Relaxed structures: Ba2SrCaS4

In Ba2SrCaS4, every Ca atom was replaced by Mg or Pb. Each began in the structure of Ba2SrCaS4, and the atoms and the lattice relaxed within its symmetry.

Ba2SrCaS4 (P2/m), relaxed in r2SCAN (VASP):
{"group": "P2/m", "cell": {"a": 7.523, "b": 4.344, "c": 7.558, "beta": 109.37}, "sites": [["Ba", "1a", 0, 0, 0], ["Ba", "1e", 0.5, 0.5, 0], ["Ca", "1g", 0.5, 0, 0.5], ["S", "2m", 0.2497, 0, 0.7315], ["S", "2n", 0.2628, 0.5, 0.2719], ["Sr", "1f", 0, 0.5, 0.5]]}

Ba2SrCaS4 (P2/m), relaxed in SCAN+rVV10 (VASP):
{"group": "P2/m", "cell": {"a": 7.489, "b": 4.325, "c": 7.524, "beta": 109.36}, "sites": [["Ba", "1a", 0, 0, 0], ["Ba", "1e", 0.5, 0.5, 0], ["Ca", "1g", 0.5, 0, 0.5], ["S", "2m", 0.2495, 0, 0.7314], ["S", "2n", 0.2635, 0.5, 0.2725], ["Sr", "1f", 0, 0.5, 0.5]]}

Ba2SrCaS4 (P2/m), relaxed in LDA (SIESTA):
{"group": "P2/m", "cell": {"a": 7.371, "b": 4.257, "c": 7.398, "beta": 109.39}, "sites": [["Ba", "1a", 0, 0, 0], ["Ba", "1e", 0.5, 0.5, 0], ["Ca", "1g", 0.5, 0, 0.5], ["S", "2m", 0.2498, 0, 0.7301], ["S", "2n", 0.2639, 0.5, 0.2736], ["Sr", "1f", 0, 0.5, 0.5]]}

Ba2SrMgS4 (P2/m), unstable to distortion according to a learned potential, relaxed in PBEsol (VASP):
{"group": "P2/m", "cell": {"a": 7.307, "b": 4.23, "c": 7.329, "beta": 109.46}, "sites": [["Ba", "1a", 0, 0, 0], ["Ba", "1e", 0.5, 0.5, 0], ["Mg", "1g", 0.5, 0, 0.5], ["S", "2m", 0.2557, 0, 0.7253], ["S", "2n", 0.2738, 0.5, 0.2829], ["Sr", "1f", 0, 0.5, 0.5]]}

Ba2SrMgS4 (P2/m), unstable to distortion according to a learned potential, relaxed in LDA (SIESTA):
{"group": "P2/m", "cell": {"a": 7.267, "b": 4.208, "c": 7.28, "beta": 109.52}, "sites": [["Ba", "1a", 0, 0, 0], ["Ba", "1e", 0.5, 0.5, 0], ["Mg", "1g", 0.5, 0, 0.5], ["S", "2m", 0.2547, 0, 0.7244], ["S", "2n", 0.2739, 0.5, 0.2839], ["Sr", "1f", 0, 0.5, 0.5]]}

Ba2SrPbS4 (P2/m), relaxed in PBEsol (VASP):
{"group": "P2/m", "cell": {"a": 7.499, "b": 4.341, "c": 7.527, "beta": 109.46}, "sites": [["Ba", "1a", 0, 0, 0], ["Ba", "1f", 0, 0.5, 0.5], ["Pb", "1g", 0.5, 0, 0.5], ["S", "2m", 0.2628, 0, 0.7554], ["S", "2n", 0.2618, 0.5, 0.2526], ["Sr", "1e", 0.5, 0.5, 0]]}

Ba2SrPbS4 (P2/m), relaxed in SCAN+rVV10 (VASP):
{"group": "P2/m", "cell": {"a": 7.558, "b": 4.377, "c": 7.584, "beta": 109.49}, "sites": [["Ba", "1a", 0, 0, 0], ["Ba", "1f", 0, 0.5, 0.5], ["Pb", "1g", 0.5, 0, 0.5], ["S", "2m", 0.264, 0, 0.7559], ["S", "2n", 0.2628, 0.5, 0.2531], ["Sr", "1e", 0.5, 0.5, 0]]}

Ba2SrPbS4 (P2/m), relaxed in HSE06 (VASP):
{"group": "P2/m", "cell": {"a": 7.587, "b": 4.389, "c": 7.606, "beta": 109.45}, "sites": [["Ba", "1a", 0, 0, 0], ["Ba", "1f", 0, 0.5, 0.5], ["Pb", "1g", 0.5, 0, 0.5], ["S", "2m", 0.263, 0, 0.755], ["S", "2n", 0.2622, 0.5, 0.2531], ["Sr", "1e", 0.5, 0.5, 0]]}

Ba2SrPbS4 (P2/m), relaxed in LDA (SIESTA):
{"group": "P2/m", "cell": {"a": 7.446, "b": 4.316, "c": 7.487, "beta": 109.49}, "sites": [["Ba", "1a", 0, 0, 0], ["Ba", "1f", 0, 0.5, 0.5], ["Pb", "1g", 0.5, 0, 0.5], ["S", "2m", 0.2636, 0, 0.7566], ["S", "2n", 0.2621, 0.5, 0.2519], ["Sr", "1e", 0.5, 0.5, 0]]}

Ba2SrPbS4 (P2/m), held on the lattice of Ba2SrCaS4, relaxed in r2SCAN (VASP):
{"group": "P2/m", "cell": {"a": 7.522, "b": 4.344, "c": 7.555, "beta": 109.37}, "sites": [["Ba", "1a", 0, 0, 0], ["Ba", "1e", 0.5, 0.5, 0], ["Pb", "1g", 0.5, 0, 0.5], ["S", "2m", 0.2443, 0, 0.7362], ["S", "2n", 0.2529, 0.5, 0.2628], ["Sr", "1f", 0, 0.5, 0.5]]}

Ba2SrPbS4 (P2/m), held on the lattice of Ba2SrCaS4, relaxed in PBEsol (VASP):
{"group": "P2/m", "cell": {"a": 7.428, "b": 4.29, "c": 7.458, "beta": 109.38}, "sites": [["Ba", "1a", 0, 0, 0], ["Ba", "1e", 0.5, 0.5, 0], ["Pb", "1g", 0.5, 0, 0.5], ["S", "2m", 0.2444, 0, 0.7369], ["S", "2n", 0.2526, 0.5, 0.2619], ["Sr", "1f", 0, 0.5, 0.5]]}

Ba2SrPbS4 (P2/m), held on the lattice of Ba2SrCaS4, relaxed in HSE06 (VASP):
{"group": "P2/m", "cell": {"a": 7.512, "b": 4.339, "c": 7.538, "beta": 109.4}, "sites": [["Ba", "1a", 0, 0, 0], ["Ba", "1e", 0.5, 0.5, 0], ["Pb", "1g", 0.5, 0, 0.5], ["S", "2m", 0.2448, 0, 0.7367], ["S", "2n", 0.2531, 0.5, 0.2624], ["Sr", "1f", 0, 0.5, 0.5]]}

Ba2SrPbS4 (P2/m), held on the lattice of Ba2SrCaS4, relaxed in LDA (SIESTA):
{"group": "P2/m", "cell": {"a": 7.372, "b": 4.258, "c": 7.398, "beta": 109.4}, "sites": [["Ba", "1a", 0, 0, 0], ["Ba", "1e", 0.5, 0.5, 0], ["Pb", "1g", 0.5, 0, 0.5], ["S", "2m", 0.2432, 0, 0.736], ["S", "2n", 0.2518, 0.5, 0.2623], ["Sr", "1f", 0, 0.5, 0.5]]}
